Crystal record: Ta5NbC6 (C2/m)

This crystal was modelled from TaC (Fm-3m) by replacing 16.7% of the Ta by Nb in an ordered pattern.

We optimised the atoms and lattice with plane-wave PBE in Quantum ESPRESSO, keeping the symmetry. For comparison we relaxed it with the machine-learned potential SevenNet-0.

Computing times, on virtual CPUs of a shared server
Method | k-points | One run
PBE (Quantum ESPRESSO) | 7×7×7 | 3.7 min on 16 CPUs
SevenNet-0 | n/a | under 1 s on 1 CPU
One run is the wall time to compute the 12-atom cell from scratch, at fixed geometry with those k-points, plus any analysis of its bands, orbitals and charges, which differs between methods.

The density of states is a broadened average over interpolated bands, and can be 20% or more from the value at the Fermi level itself. The formation energy's elemental references include diamond-cubic C.

data_Ta5NbC6
_symmetry_space_group_name_H-M 'C2/m'
_symmetry_Int_Tables_number 12
_cell_length_a 5.481
_cell_length_b 9.5
_cell_length_c 5.481
_cell_angle_alpha 90
_cell_angle_beta 109.38
_cell_angle_gamma 90
loop_
_atom_site_label
_atom_site_fract_x
_atom_site_fract_y
_atom_site_fract_z
C1 0.7481 0 0.2516
C2 0.2517 0.1682 0.2514
Nb1 0 0 0
Ta1 0 0.334 0
Ta2 0 0.1652 0.5
Ta3 0 0.5 0.5

Method | Formation energy (eV/atom) | Volume per atom (Å³) | Bulk modulus (GPa) | Density of states within 0.4 eV of E_F (states/eV per atom)
PBE | −0.655 | 11.22 | n/a | 0.33
SevenNet-0 | −0.624 | 11.30 | 310 | n/a

It has no band gap in PBE.

At 0 K, SevenNet-0 finds no imaginary vibration at the zone centre.